Relaxed structures: ScYO3

The amount of Cl in ScYO3 was varied, by putting it in place of one O atom in cells of 20 and 10 atoms. In each cell the atoms and the lattice relaxed.

ScYO3 (R3c), relaxed in LDA (CP2K):
{"group": "R3c", "cell": {"a": 5.491, "c": 14.053}, "sites": [["O", "18b", 0.0609, 0.3573, 0.786], ["Sc", "6a", 0, 0, 0.2205], ["Y", "6a", 0, 0, 0.4998]]}

Cl substituting for O in ScYO3 (R3c), 8.33% Cl, relaxed in r2SCAN (VASP):
20
Lattice="2.8162 -4.8785 0.1848 2.8345 4.8886 -0.1812 0.0107 2.8926 9.9074" pbc="T T T"
Sc 2.945 2 0.478
O 4.675 1.546 1.418
O 2.126 3.483 1.616
Cl 1.874 0.195 1.897
Y 3.042 -2.122 2.905
Sc 2.822 4.39 3.371
O 4.052 3.013 4.218
O 0.653 1.328 4.403
O 3.804 -0.608 4.467
Y 2.819 1.31 5.104
Sc 2.779 -1.94 5.95
O 1.845 2.706 6.688
O 2.095 -0.157 6.826
O 4.431 1.538 6.781
Y 2.778 4.638 7.297
Sc 2.802 1.415 8.223
O 3.486 3.229 9.032
O 0.911 1.23 9.125
O 3.968 -0.034 9.209
Y 2.704 -1.741 9.958

Cl substituting for O in ScYO3 (R3c), 8.33% Cl, relaxed in PBEsol (VASP):
20
Lattice="2.7945 -4.85 0.1813 2.8173 4.8626 -0.181 0.0063 2.8769 9.8212" pbc="T T T"
Sc 2.923 1.991 0.476
O 4.638 1.528 1.413
O 2.11 3.479 1.592
Cl 1.858 0.2 1.887
Y 3.028 -2.111 2.875
Sc 2.805 4.369 3.34
O 4.026 2.999 4.172
O 3.781 -0.607 4.432
O 0.643 1.321 4.364
Y 2.799 1.305 5.052
Sc 2.755 -1.926 5.9
O 1.829 2.687 6.628
O 4.394 1.535 6.72
O 2.079 -0.152 6.764
Y 2.755 4.611 7.227
Sc 2.779 1.408 8.154
O 0.899 1.22 9.044
O 3.454 3.215 8.951
O 3.937 -0.034 9.124
Y 2.681 -1.731 9.869

Cl substituting for O in ScYO3 (R3c), 8.33% Cl, relaxed in LDA (CP2K):
20
Lattice="2.7623 -4.8032 0.1584 2.7985 4.823 -0.173 -0.0163 2.8758 9.6374" pbc="T T T"
Sc 2.903 1.966 0.466
O 4.599 1.479 1.406
O 2.093 3.461 1.539
Cl 1.842 0.214 1.862
Y 2.995 -2.075 2.794
Sc 2.763 4.362 3.26
O 3.981 3.012 4.082
O 3.738 -0.585 4.346
O 0.606 1.324 4.298
Y 2.76 1.319 4.927
Sc 2.705 -1.883 5.78
O 1.794 2.673 6.504
O 2.054 -0.13 6.639
O 4.33 1.561 6.592
Y 2.717 4.591 7.061
Sc 2.734 1.418 8.001
O 3.393 3.215 8.778
O 3.891 -0.011 8.945
O 0.877 1.217 8.872
Y 2.63 -1.703 9.647

Cl substituting for O in ScYO3 (R3c), 16.7% Cl, relaxed in r2SCAN (VASP):
10
Lattice="2.8912 -4.9626 0.3995 -2.8427 -4.9348 0.3509 -0.0578 3.6736 -5.5172" pbc="T T T"
Y 2.694 -1.203 -5.111
Sc 0.044 0.591 -4.638
O -1.027 -4.742 -3.346
Cl -1.033 -1.195 -3.177
O 2.108 -2.828 -3.121
Y 0.142 -3.461 -2.1
Sc -0.021 -6.775 -1.039
O -1.661 -3.188 -0.558
O 0.907 -1.838 -0.603
O 0.659 -4.832 -0.396

Cl substituting for O in ScYO3 (R3c), 16.7% Cl, relaxed in PBEsol (VASP):
10
Lattice="2.8595 -4.9312 0.393 -2.822 -4.9092 0.3513 -0.0474 3.6524 -5.4718" pbc="T T T"
Y 2.677 -1.195 -5.073
Sc 0.046 0.589 -4.599
O -1.026 -4.73 -3.307
O 2.09 -2.796 -3.107
Cl -1.021 -1.181 -3.143
Y 0.147 -3.443 -2.086
Sc -0.022 -6.733 -1.034
O -1.651 -3.172 -0.558
O 0.903 -1.833 -0.596
O 0.642 -4.805 -0.392

Cl substituting for O in ScYO3 (R3c), 16.7% Cl, relaxed in LDA (CP2K):
10
Lattice="2.823 -4.883 0.3722 -2.7976 -4.8671 0.3435 -0.0313 3.6103 -5.375" pbc="T T T"
Y 2.659 -1.201 -5.003
Sc 0.052 0.571 -4.52
O -1.019 -4.721 -3.239
O 2.079 -2.763 -3.081
Cl -1.001 -1.164 -3.077
Y 0.149 -3.412 -2.072
Sc -0.027 -6.66 -1.033
O -1.636 -3.139 -0.551
O 0.9 -1.826 -0.587
O 0.619 -4.756 -0.39
